GdLa3Cu5As8 (Amm2)

The starting structure is that of La4Cu5As8 (Amm2), with the La on one of its sites replaced by Gd.

Method
VASP relaxed the atoms and the lattice in PBE+U, with PBE PAW potentials (Cu, As, La, Gd), a 520 eV cutoff, Gaussian smearing of 0.1 eV, U = 6 eV on Gd f and 5×5×5 k-points along the computed cell's own vectors. The spins are collinear and spin–orbit coupling is left out, so no moment has an orbital part. An atom's moment is the part within a sphere round it, so the atoms' moments needn't add up to the cell's.

Computing times, on virtual CPUs of a shared Intel Xeon server
Method | k-points | Work | Runs | Total CPU time
PBE+U (VASP) | 5×5×5 | 1 cell of 17 atoms, relaxed | 3 | 6.5 h
A total includes any relaxation, mostly from another method's geometry, and further runs for band edges, spin states, other properties or references, whose cells and meshes can differ.

The PBE+U formation energy is against the pure elements, each relaxed by the same method, and has no fitted corrections. In a test on known compounds, such values lay typically 0.05 eV per atom from measured enthalpies, and over 0.18 in one case of ten. It doesn't show whether the crystal is stable against other compounds.

Results
Net spin moment of the 17-atom cell: PBE+U gives 7.01 μB
Formation energy: PBE+U gives −0.798 eV/atom
Volume: PBE+U gives 20.03 Å³ per atom

In PBE+U the state given has parallel spins, and no gap or one of under 0.1 eV. Its spins started with sizes of 7 μB on Gd. The crystal was relaxed from a start with parallel spins. No other order was tried, so the true one is left open. The relaxation kept the symmetry of the atoms and their starting spins. Any distortions of under 0.02 Å were then averaged out.

Structure
The crystal is orthorhombic (Amm2). Its 17-atom cell in extended XYZ format, in Å:
17
Lattice="5.794 0 0 0 2.9041 10.1199 0 -2.9041 10.1199" pbc="T T T"
Cu 1.399 1.411 5.04
Cu 4.395 -1.411 5.04
Cu 1.399 -1.411 5.04
Cu 4.395 1.411 5.04
Cu 2.897 0 11.364
As 0 0 3.481
As 2.897 0 13.788
As 2.897 0 6.54
As 0 0 16.655
As 4.482 1.523 10.132
As 1.312 -1.523 10.132
As 1.312 1.523 10.132
As 4.482 -1.523 10.132
La 0 0 7.66
La 2.897 0 17.79
La 2.897 0 2.445
Gd 0 0 12.599

Spin moments in μB, in the same order of atoms:
PBE+U: −0.01 −0.01 −0.01 −0.01 −0.01 −0.02 −0.02 0.00 0.00 −0.01 −0.01 −0.01 −0.01 0.00 −0.01 0.00 6.90